Crystal record: SrMg2Cd6 (Immm)

This crystal was built from SrMg2Zn6 (Immm) by replacing Zn by Cd.

The DFT code relaxed the cell in r2SCAN, with the DFT code's soft PAW datasets, plane waves to 500 eV, Gaussian smearing of 0.1 eV. A copy was also relaxed with the hybrid HSE06, PBEsol and the machine-learned potential MACE-MPA-0.

Computing times, on virtual CPUs of a shared AMD EPYC server
Method | k-points | One run
r2SCAN | 8×8×8 | 71 s on 2 CPUs
PBEsol | 8×8×8 | 78 s on 1 CPU
HSE03 | 8×8×8 | 52 s on 16 CPUs
HSE06 | 8×8×8 | 51 s on 16 CPUs
MACE-MPA-0 | n/a | under 1 s on 1 CPU
One run is the wall time to compute the 9-atom cell from scratch, at fixed geometry with those k-points, plus any analysis of its bands, orbitals and charges, which differs between methods.

The cell's proportions changed by 41% as it relaxed. HSE06 tends to make a metal's bands too wide and its moments too large, so a GGA is often nearer to measurement. The density of states is a broadened average over interpolated bands, and can be 20% or more from the value at the Fermi level itself.

{"space_group": "Immm (No. 71)", "abc_angstrom": [3.516, 8.45, 14.649], "angles": [90, 90, 90], "sites": [["Mg", "4j", 0, 0.5, 0.1448], ["Cd", "4h", 0, 0.1665, 0.5], ["Cd", "8l", 0, 0.3212, 0.3223], ["Sr", "2a", 0, 0, 0]]}

Formation energy (eV/atom): r2SCAN gives −0.145, HSE06 gives −0.142, PBEsol gives −0.146, MACE-MPA-0 gives −0.147
Volume per atom (Å³): r2SCAN gives 24.18, HSE06 gives 24.72, PBEsol gives 23.31, MACE-MPA-0 gives 25.16
Bulk modulus (GPa): MACE-MPA-0 gives 32
Density of states at E_F (states/eV per atom): r2SCAN gives 0.30, HSE06 gives 0.27, PBEsol gives 0.31

It has no band gap in r2SCAN. It has none in HSE03 or HSE06 either. With 10×10×10 k-points in place of 8×8×8, r2SCAN gives a density of states at E_F of 0.33 states/eV per atom.

At 0 K, MACE-MPA-0 finds it unstable, with imaginary vibration in a supercell of 18 atoms (down to 26i cm⁻¹).